Trigonal LiMoS2 from first principles

LiMoS2 was modelled from LiMoO2 (R-3m) by replacing O by S.

Method
The geometry is from r2SCAN (VASP, 520 eV cutoff) under symmetry constraints. Values from PBEsol (VASP) and the machine-learned potential PET-OMAD-S follow a separate relaxation.

Computing times, on virtual CPUs of a shared AMD EPYC server
Method | k-points | One run
r2SCAN (VASP) | 13×13×13 | 5.3 min on 1 CPU
PBEsol (VASP) | 13×13×13 | 2.2 min on 1 CPU
LAK (VASP) | 13×13×13 | 5.2 min on 1 CPU
PET-OMAD-S | n/a | under 1 s on 1 CPU
One run is the wall time to compute the 4-atom cell from scratch, at fixed geometry with those k-points, plus any analysis of its bands, orbitals and charges, which differs between methods.

A machine-learned potential finds that this structure, once disturbed, distorts and gains at least 158 meV per atom. The formation energy's elemental references include the S8 molecule. The Fermi velocity is from interpolated bands, which at times puts it 10 to 20% too low. The density of states is a broadened average over interpolated bands, and can be 20% or more from the value at the Fermi level itself.

Structure
The crystal is trigonal (R-3m). Its primitive cell in POSCAR format:
LiMoS2
1.0
3.3183 0 0
-1.6592 -2.8738 0
0 1.9158 -6.462
Li S Mo
1 2 1
Direct
0.5 0 0.5
0.7468 0.4936 0.2404
0.2532 0.5064 0.7596
0 0 0

Properties
Property | Method and value
Formation energy (eV/atom) | r2SCAN gives −0.917, PBEsol gives −0.862
Volume per atom (Å³) | r2SCAN gives 15.41, PBEsol gives 14.87, PET-OMAD-S gives 14.78
Bulk modulus (GPa) | PET-OMAD-S gives 81
Density of states at E_F (states/eV per atom) | r2SCAN gives 0.57, PBEsol gives 0.57
Mean Fermi velocity (10⁵ m/s) | r2SCAN gives 4.0, PBEsol gives 3.8

It has no band gap in r2SCAN, and the states at the Fermi level are mainly Mo d and S p.

Stability
At 0 K, PET-OMAD-S finds it unstable, with imaginary vibration in a supercell of 16 atoms (down to 296i cm⁻¹).